Relaxed structures: MnRhGe

A uniaxial stress strained MnRhGe along [1-100]. Positive strain is tensile. Indices refer to the conventional cell of the ordered crystal (P-62m). The atoms and the rest of the lattice relaxed, so that the only stress is the imposed one.

MnRhGe (P-62m), spin-polarized, unstable to distortion according to a learned potential, relaxed in PBEsol (GPAW):
{"group": "P-62m", "cell": {"a": 6.478, "c": 3.553}, "sites": [["Ge", "1b", 0, 0, 0.5], ["Ge", "2c", "1/3", "2/3", 0], ["Mn", "3g", 0, 0.5925, 0.5], ["Rh", "3f", 0, 0.2586, 0]]}

MnRhGe (P-62m), -1% uniaxial strain along [1-100], spin-polarized, relaxed in PBEsol (GPAW):
{"group": "Amm2", "cell": {"a": 3.575, "b": 11.109, "c": 6.491}, "sites": [["Ge", "2b", 0.5, 0, 0.0001], ["Ge", "4d", 0, 0.1662, 0.4996], ["Mn", "2b", 0.5, 0, 0.4077], ["Mn", "4e", 0.5, 0.2043, 0.795], ["Rh", "2a", 0, 0, 0.7431], ["Rh", "4d", 0, 0.1291, 0.13]]}

MnRhGe (P-62m), -2% uniaxial strain along [1-100], spin-polarized, relaxed in PBEsol (GPAW):
{"group": "Amm2", "cell": {"a": 3.596, "b": 10.996, "c": 6.507}, "sites": [["Ge", "2b", 0.5, 0, 0.0002], ["Ge", "4d", 0, 0.1657, 0.4991], ["Mn", "2b", 0.5, 0, 0.4077], ["Mn", "4e", 0.5, 0.2048, 0.7938], ["Rh", "2a", 0, 0, 0.7448], ["Rh", "4d", 0, 0.129, 0.1307]]}

MnRhGe (P-62m), -3% uniaxial strain along [1-100], spin-polarized, relaxed in PBEsol (GPAW):
{"group": "Amm2", "cell": {"a": 3.616, "b": 10.884, "c": 6.523}, "sites": [["Ge", "2b", 0.5, 0, 0.0004], ["Ge", "4d", 0, 0.1651, 0.4987], ["Mn", "2b", 0.5, 0, 0.4079], ["Mn", "4e", 0.5, 0.2052, 0.7922], ["Rh", "2a", 0, 0, 0.7465], ["Rh", "4d", 0, 0.1288, 0.1317]]}

MnRhGe (P-62m), -3% uniaxial strain along [1-100], other dimensions held, spin-polarized, relaxed in PBEsol (GPAW):
{"group": "Amm2", "cell": {"a": 3.553, "b": 10.884, "c": 6.478}, "sites": [["Ge", "2b", 0.5, 0, 0.0003], ["Ge", "4d", 0, 0.1654, 0.4988], ["Mn", "2b", 0.5, 0, 0.4075], ["Mn", "4e", 0.5, 0.2047, 0.7934], ["Rh", "2a", 0, 0, 0.7449], ["Rh", "4d", 0, 0.1293, 0.1314]]}
